Relaxed structures: CaMgS2O8

In CaMgS2O8, a fraction x of the S atoms was replaced by Te. Every composition used one cell of 12 atoms with 2 of these sites, and the atoms and the lattice relaxed.

CaMgS2O8 (P-3m1), relaxed in r2SCAN (VASP):
{"group": "P-3m1", "cell": {"a": 5.076, "c": 6.597}, "sites": [["Ca", "1a", 0, 0, 0], ["Mg", "1b", 0, 0, 0.5], ["O", "2d", "1/3", "2/3", 0.0033], ["O", "6i", 0.1751, 0.3502, 0.2979], ["S", "2d", "1/3", "2/3", 0.225]]}

CaMgS2O8 (P-3m1), relaxed in PBEsol (VASP):
{"group": "P-3m1", "cell": {"a": 5.082, "c": 6.608}, "sites": [["Ca", "1a", 0, 0, 0], ["Mg", "1b", 0, 0, 0.5], ["O", "2d", "1/3", "2/3", 0], ["O", "6i", 0.1742, 0.3483, 0.2958], ["S", "2d", "1/3", "2/3", 0.2226]]}

CaMgS2O8 (P-3m1), relaxed in PBEsol+D3 (GPAW):
{"group": "P-3m1", "cell": {"a": 5.075, "c": 6.572}, "sites": [["Ca", "1a", 0, 0, 0], ["Mg", "1b", 0, 0, 0.5], ["O", "2d", "1/3", "2/3", 0.996], ["O", "6i", 0.1737, 0.3473, 0.2945], ["S", "2d", "1/3", "2/3", 0.2203]]}

CaMgS2O8 (P-3m1), relaxed in vdW-DF3-opt1 (Quantum ESPRESSO):
{"group": "P-3m1", "cell": {"a": 5.079, "c": 6.563}, "sites": [["Ca", "1a", 0, 0, 0], ["Mg", "1b", 0, 0, 0.5], ["O", "2d", "1/3", "2/3", 0.9961], ["O", "6i", 0.1739, 0.3477, 0.2948], ["S", "2d", "1/3", "2/3", 0.2206]]}

CaMgTeSO8 (P3m1), unstable to distortion according to a learned potential, relaxed in PBEsol (VASP):
{"group": "P3m1", "cell": {"a": 5.436, "c": 6.558}, "sites": [["Ca", "1a", 0, 0, 0.0041], ["Mg", "1a", 0, 0, 0.5196], ["O", "1b", "1/3", "2/3", 0.9392], ["O", "1c", "2/3", "1/3", 0.0086], ["O", "3d", 0.1502, 0.3004, 0.2998], ["O", "3d", 0.365, 0.1825, 0.7102], ["S", "1c", "2/3", "1/3", 0.7835], ["Te", "1b", "1/3", "2/3", 0.2151]]}

CaMgTeSO8 (P3m1), unstable to distortion according to a learned potential, relaxed in PBEsol+D3 (GPAW):
{"group": "P3m1", "cell": {"a": 5.415, "c": 6.502}, "sites": [["Ca", "1a", 0, 0, 0.0033], ["Mg", "1a", 0, 0, 0.5191], ["O", "1b", "1/3", "2/3", 0.9363], ["O", "1c", "2/3", "1/3", 0.0131], ["O", "3d", 0.1513, 0.3026, 0.2988], ["O", "3d", 0.3633, 0.1817, 0.7113], ["S", "1c", "2/3", "1/3", 0.7854], ["Te", "1b", "1/3", "2/3", 0.2125]]}

CaMgTeSO8 (P3m1), unstable to distortion according to a learned potential, relaxed in vdW-DF3-opt1 (Quantum ESPRESSO):
{"group": "P3m1", "cell": {"a": 5.433, "c": 6.506}, "sites": [["Ca", "1a", 0, 0, 0.0028], ["Mg", "1a", 0, 0, 0.5196], ["O", "1b", "1/3", "2/3", 0.935], ["O", "1c", "2/3", "1/3", 0.0128], ["O", "3d", 0.1502, 0.3004, 0.2989], ["O", "3d", 0.3642, 0.1821, 0.7114], ["S", "1c", "2/3", "1/3", 0.7854], ["Te", "1b", "1/3", "2/3", 0.2134]]}

CaMgTe2O8 (P-3m1), unstable to distortion according to a learned potential, relaxed in PBEsol (VASP):
{"group": "P-3m1", "cell": {"a": 5.694, "c": 6.568}, "sites": [["Ca", "1a", 0, 0, 0], ["Mg", "1b", 0, 0, 0.5], ["O", "2d", "1/3", "2/3", 0.9346], ["O", "6i", 0.1553, 0.3106, 0.2908], ["Te", "2d", "1/3", "2/3", 0.211]]}

CaMgTe2O8 (P-3m1), unstable to distortion according to a learned potential, relaxed in vdW-DF3-opt1 (Quantum ESPRESSO):
{"group": "P-3m1", "cell": {"a": 5.696, "c": 6.516}, "sites": [["Ca", "1a", 0, 0, 0], ["Mg", "1b", 0, 0, 0.5], ["O", "2d", "1/3", "2/3", 0.9312], ["O", "6i", 0.1551, 0.3102, 0.2901], ["Te", "2d", "1/3", "2/3", 0.2101]]}
